Relaxed structures: BeCdSe2

Biaxial strain was applied to BeCdSe2 in the (001) plane. Positive strain is tensile. Indices refer to the conventional cell of the ordered crystal (P-4m2). The atoms and the rest of the lattice relaxed, so that the only stress is the imposed one.

BeCdSe2 (P-4m2), relaxed in WC (GPAW):
{"group": "P-4m2", "cell": {"a": 3.893, "c": 5.815}, "sites": [["Be", "1c", 0.5, 0.5, 0.5], ["Cd", "1a", 0, 0, 0], ["Se", "2g", 0, 0.5, 0.2971]]}

BeCdSe2 (P-4m2), relaxed in r2SCAN+D3(BJ) (GPAW):
{"group": "P-4m2", "cell": {"a": 3.89, "c": 5.846}, "sites": [["Be", "1c", 0.5, 0.5, 0.5], ["Cd", "1a", 0, 0, 0], ["Se", "2g", 0, 0.5, 0.2973]]}

BeCdSe2 (P-4m2), -0.5% biaxial strain in the (001) plane, relaxed in r2SCAN (VASP):
{"group": "P-4m2", "cell": {"a": 3.896, "c": 5.906}, "sites": [["Be", "1c", 0.5, 0.5, 0.5], ["Cd", "1a", 0, 0, 0], ["Se", "2g", 0, 0.5, 0.2977]]}

BeCdSe2 (P-4m2), -0.5% biaxial strain in the (001) plane, relaxed in PBEsol (Quantum ESPRESSO):
{"group": "P-4m2", "cell": {"a": 3.87, "c": 5.852}, "sites": [["Be", "1c", 0.5, 0.5, 0.5], ["Cd", "1a", 0, 0, 0], ["Se", "2g", 0, 0.5, 0.2981]]}

BeCdSe2 (P-4m2), -0.5% biaxial strain in the (001) plane, relaxed in WC (GPAW):
{"group": "P-4m2", "cell": {"a": 3.873, "c": 5.846}, "sites": [["Be", "1c", 0.5, 0.5, 0.5], ["Cd", "1a", 0, 0, 0], ["Se", "2g", 0, 0.5, 0.297]]}

BeCdSe2 (P-4m2), -0.5% biaxial strain in the (001) plane, relaxed in r2SCAN+D3(BJ) (GPAW):
{"group": "P-4m2", "cell": {"a": 3.871, "c": 5.876}, "sites": [["Be", "1c", 0.5, 0.5, 0.5], ["Cd", "1a", 0, 0, 0], ["Se", "2g", 0, 0.5, 0.2972]]}

BeCdSe2 (P-4m2), +0.5% biaxial strain in the (001) plane, relaxed in r2SCAN (VASP):
{"group": "P-4m2", "cell": {"a": 3.935, "c": 5.845}, "sites": [["Be", "1c", 0.5, 0.5, 0.5], ["Cd", "1a", 0, 0, 0], ["Se", "2g", 0, 0.5, 0.2979]]}

BeCdSe2 (P-4m2), +0.5% biaxial strain in the (001) plane, relaxed in PBEsol (Quantum ESPRESSO):
{"group": "P-4m2", "cell": {"a": 3.909, "c": 5.79}, "sites": [["Be", "1c", 0.5, 0.5, 0.5], ["Cd", "1a", 0, 0, 0], ["Se", "2g", 0, 0.5, 0.2983]]}

BeCdSe2 (P-4m2), +0.5% biaxial strain in the (001) plane, relaxed in WC (GPAW):
{"group": "P-4m2", "cell": {"a": 3.912, "c": 5.784}, "sites": [["Be", "1c", 0.5, 0.5, 0.5], ["Cd", "1a", 0, 0, 0], ["Se", "2g", 0, 0.5, 0.2972]]}

BeCdSe2 (P-4m2), +0.5% biaxial strain in the (001) plane, relaxed in r2SCAN+D3(BJ) (GPAW):
{"group": "P-4m2", "cell": {"a": 3.91, "c": 5.815}, "sites": [["Be", "1c", 0.5, 0.5, 0.5], ["Cd", "1a", 0, 0, 0], ["Se", "2g", 0, 0.5, 0.2973]]}

BeCdSe2 (P-4m2), +1% biaxial strain in the (001) plane, relaxed in r2SCAN (VASP):
{"group": "P-4m2", "cell": {"a": 3.955, "c": 5.815}, "sites": [["Be", "1c", 0.5, 0.5, 0.5], ["Cd", "1a", 0, 0, 0], ["Se", "2g", 0, 0.5, 0.2979]]}

BeCdSe2 (P-4m2), +1% biaxial strain in the (001) plane, relaxed in PBEsol (Quantum ESPRESSO):
{"group": "P-4m2", "cell": {"a": 3.928, "c": 5.759}, "sites": [["Be", "1c", 0.5, 0.5, 0.5], ["Cd", "1a", 0, 0, 0], ["Se", "2g", 0, 0.5, 0.2984]]}

BeCdSe2 (P-4m2), +1% biaxial strain in the (001) plane, relaxed in WC (GPAW):
{"group": "P-4m2", "cell": {"a": 3.932, "c": 5.752}, "sites": [["Be", "1c", 0.5, 0.5, 0.5], ["Cd", "1a", 0, 0, 0], ["Se", "2g", 0, 0.5, 0.2973]]}

BeCdSe2 (P-4m2), +1% biaxial strain in the (001) plane, relaxed in r2SCAN+D3(BJ) (GPAW):
{"group": "P-4m2", "cell": {"a": 3.929, "c": 5.784}, "sites": [["Be", "1c", 0.5, 0.5, 0.5], ["Cd", "1a", 0, 0, 0], ["Se", "2g", 0, 0.5, 0.2974]]}

BeCdSe2 (P-4m2), +1% biaxial strain in the (001) plane, other dimensions held, relaxed in r2SCAN (VASP):
{"group": "P-4m2", "cell": {"a": 3.955, "c": 5.876}, "sites": [["Be", "1c", 0.5, 0.5, 0.5], ["Cd", "1a", 0, 0, 0], ["Se", "2g", 0, 0.5, 0.2975]]}

BeCdSe2 (P-4m2), +1% biaxial strain in the (001) plane, other dimensions held, relaxed in PBEsol (Quantum ESPRESSO):
{"group": "P-4m2", "cell": {"a": 3.928, "c": 5.821}, "sites": [["Be", "1c", 0.5, 0.5, 0.5], ["Cd", "1a", 0, 0, 0], ["Se", "2g", 0, 0.5, 0.2979]]}

BeCdSe2 (P-4m2), +1% biaxial strain in the (001) plane, other dimensions held, relaxed in WC (GPAW):
{"group": "P-4m2", "cell": {"a": 3.932, "c": 5.815}, "sites": [["Be", "1c", 0.5, 0.5, 0.5], ["Cd", "1a", 0, 0, 0], ["Se", "2g", 0, 0.5, 0.2968]]}

BeCdSe2 (P-4m2), +1% biaxial strain in the (001) plane, other dimensions held, relaxed in r2SCAN+D3(BJ) (GPAW):
{"group": "P-4m2", "cell": {"a": 3.929, "c": 5.846}, "sites": [["Be", "1c", 0.5, 0.5, 0.5], ["Cd", "1a", 0, 0, 0], ["Se", "2g", 0, 0.5, 0.297]]}
